Relaxed structures: Ni2Cu2Al3

The amount of Pd in Ni2Cu2Al3 was varied, by putting it in place of one Ni atom (site 2 of 2) in cells of 28 and 14 atoms. In each cell the atoms and the lattice relaxed.

Ni2Cu2Al3 (R3m), relaxed in r2SCAN+rVV10 (our DFT code):
{"group": "R3m", "cell": {"a": 2.685, "c": 42.219}, "sites": [["Al", "3a", 0, 0, 0.4302], ["Al", "3a", 0, 0, 0.7081], ["Al", "3a", 0, 0, 0.8613], ["Cu", "3a", 0, 0, 0.1454], ["Cu", "3a", 0, 0, 0.285], ["Ni", "3a", 0, 0, 0.572], ["Ni", "3a", 0, 0, 0.9979]]}

Ni2Cu2Al3 (R3m), relaxed in OFR2 (VASP):
{"group": "R3m", "cell": {"a": 2.686, "c": 42.184}, "sites": [["Al", "3a", 0, 0, 0.4302], ["Al", "3a", 0, 0, 0.7082], ["Al", "3a", 0, 0, 0.8613], ["Cu", "3a", 0, 0, 0.1455], ["Cu", "3a", 0, 0, 0.285], ["Ni", "3a", 0, 0, 0.5721], ["Ni", "3a", 0, 0, 0.9978]]}

Pd substituting for Ni (site 2 of 2) in Ni2Cu2Al3 (R3m), 12.5% Pd, relaxed in r2SCAN (our DFT code):
{"group": "R3m", "cell": {"a": 5.419, "c": 42.397}, "sites": [["Al", "3a", 0, 0, 0.4302], ["Al", "3a", 0, 0, 0.7081], ["Al", "3a", 0, 0, 0.861], ["Al", "9b", 0.0003, 0.5001, 0.43], ["Al", "9b", 0.0049, 0.5025, 0.86], ["Al", "9b", 0.167, 0.3339, 0.042], ["Cu", "3a", 0, 0, 0.1446], ["Cu", "3a", 0, 0, 0.285], ["Cu", "9b", 0.1669, 0.3338, 0.4784], ["Cu", "9b", 0.1727, 0.3454, 0.6196], ["Ni", "3a", 0, 0, 0.9992], ["Ni", "9b", 0.0023, 0.5012, 0.9984], ["Ni", "9b", 0.1669, 0.3338, 0.905], ["Pd", "3a", 0, 0, 0.5722]]}

Pd substituting for Ni (site 2 of 2) in Ni2Cu2Al3 (R3m), 12.5% Pd, relaxed in PBEsol (our DFT code):
{"group": "R3m", "cell": {"a": 5.418, "c": 42.273}, "sites": [["Al", "3a", 0, 0, 0.4303], ["Al", "3a", 0, 0, 0.7079], ["Al", "3a", 0, 0, 0.8611], ["Al", "9b", 0.0003, 0.5002, 0.4302], ["Al", "9b", 0.0049, 0.5025, 0.8601], ["Al", "9b", 0.167, 0.3339, 0.0418], ["Cu", "3a", 0, 0, 0.1447], ["Cu", "3a", 0, 0, 0.2849], ["Cu", "9b", 0.1669, 0.3339, 0.4785], ["Cu", "9b", 0.1725, 0.345, 0.6195], ["Ni", "3a", 0, 0, 0.9989], ["Ni", "9b", 0.0023, 0.5012, 0.9981], ["Ni", "9b", 0.167, 0.3339, 0.9051], ["Pd", "3a", 0, 0, 0.5722]]}

Pd substituting for Ni (site 2 of 2) in Ni2Cu2Al3 (R3m), 12.5% Pd, relaxed in r2SCAN+rVV10 (our DFT code):
{"group": "R3m", "cell": {"a": 5.402, "c": 42.315}, "sites": [["Al", "3a", 0, 0, 0.4302], ["Al", "3a", 0, 0, 0.708], ["Al", "3a", 0, 0, 0.861], ["Al", "9b", 0.0003, 0.5002, 0.43], ["Al", "9b", 0.0049, 0.5024, 0.86], ["Al", "9b", 0.167, 0.3339, 0.0419], ["Cu", "3a", 0, 0, 0.1446], ["Cu", "3a", 0, 0, 0.2849], ["Cu", "9b", 0.1669, 0.3339, 0.4784], ["Cu", "9b", 0.1726, 0.3452, 0.6196], ["Ni", "3a", 0, 0, 0.9991], ["Ni", "9b", 0.0023, 0.5011, 0.9982], ["Ni", "9b", 0.1669, 0.3337, 0.9051], ["Pd", "3a", 0, 0, 0.5723]]}

Pd substituting for Ni (site 2 of 2) in Ni2Cu2Al3 (R3m), 12.5% Pd, relaxed in OFR2 (VASP):
{"group": "R3m", "cell": {"a": 5.405, "c": 42.268}, "sites": [["Al", "3a", 0, 0, 0.4302], ["Al", "3a", 0, 0, 0.7081], ["Al", "3a", 0, 0, 0.8609], ["Al", "9b", 0.0003, 0.5002, 0.43], ["Al", "9b", 0.0048, 0.5024, 0.86], ["Al", "9b", 0.1669, 0.3339, 0.042], ["Cu", "3a", 0, 0, 0.1446], ["Cu", "3a", 0, 0, 0.2849], ["Cu", "9b", 0.1669, 0.3338, 0.4784], ["Cu", "9b", 0.1725, 0.345, 0.6196], ["Ni", "3a", 0, 0, 0.999], ["Ni", "9b", 0.0024, 0.5012, 0.9982], ["Ni", "9b", 0.1668, 0.3336, 0.9051], ["Pd", "3a", 0, 0, 0.5723]]}

Pd substituting for Ni (site 2 of 2) in Ni2Cu2Al3 (R3m), 25% Pd, relaxed in r2SCAN (our DFT code):
14
Lattice="-1.3654 -2.365 0 1.3654 -2.365 0 -1.3654 -0.7883 28.3083" pbc="T T T"
Ni -1.365 -2.365 0.044
Al 0 -1.577 1.861
Al 0 -3.153 4.196
Cu -1.365 -2.365 6.231
Al 0 -1.577 8.301
Ni 0 -3.153 10.145
Cu -1.365 -2.365 12.084
Ni 0 -1.577 14.021
Al 0 -3.153 15.837
Al -1.365 -2.365 18.17
Cu -1.365 -3.942 20.204
Al 0 -3.153 22.237
Pd -1.365 -2.365 24.251
Cu -1.365 -3.942 26.423

Pd substituting for Ni (site 2 of 2) in Ni2Cu2Al3 (R3m), 25% Pd, relaxed in PBEsol (our DFT code):
14
Lattice="-1.3647 -2.3637 0 1.3647 -2.3637 0 -1.3647 -0.7879 28.2181" pbc="T T T"
Ni -1.365 -2.364 0.027
Al 0 -1.576 1.843
Al 0 -3.152 4.188
Cu -1.365 -2.364 6.216
Al 0 -1.576 8.275
Ni 0 -3.152 10.117
Cu -1.365 -2.364 12.043
Ni 0 -1.576 13.967
Al 0 -3.152 15.781
Al -1.365 -2.364 18.124
Cu -1.365 -3.94 20.151
Al 0 -3.152 22.176
Pd -1.365 -2.364 24.182
Cu -1.365 -3.94 26.328

Pd substituting for Ni (site 2 of 2) in Ni2Cu2Al3 (R3m), 25% Pd, relaxed in r2SCAN+rVV10 (our DFT code):
14
Lattice="-1.3608 -2.3571 0 1.3608 -2.3571 0 -1.3608 -0.7857 28.2504" pbc="T T T"
Ni -1.361 -2.357 0.037
Al 0 -1.571 1.855
Al 0 -3.143 4.187
Cu -1.361 -2.357 6.219
Al 0 -1.571 8.283
Ni 0 -3.143 10.128
Cu -1.361 -2.357 12.059
Ni 0 -1.571 13.987
Al 0 -3.143 15.804
Al -1.361 -2.357 18.134
Cu -1.361 -3.928 20.166
Al 0 -3.143 22.194
Pd -1.361 -2.357 24.209
Cu -1.361 -3.928 26.366

Pd substituting for Ni (site 2 of 2) in Ni2Cu2Al3 (R3m), 25% Pd, relaxed in OFR2 (VASP):
14
Lattice="-1.3615 -2.3582 0 1.3615 -2.3582 0 -1.3615 -0.7861 28.2229" pbc="T T T"
Ni -1.361 -2.358 0.038
Al 0 -1.572 1.859
Al 0 -3.144 4.187
Cu -1.361 -2.358 6.212
Al 0 -1.572 8.269
Ni 0 -3.144 10.115
Cu -1.361 -2.358 12.041
Ni 0 -1.572 13.967
Al 0 -3.144 15.788
Al -1.361 -2.358 18.121
Cu -1.361 -3.93 20.15
Al 0 -3.144 22.173
Pd -1.361 -2.358 24.189
Cu -1.361 -3.93 26.341
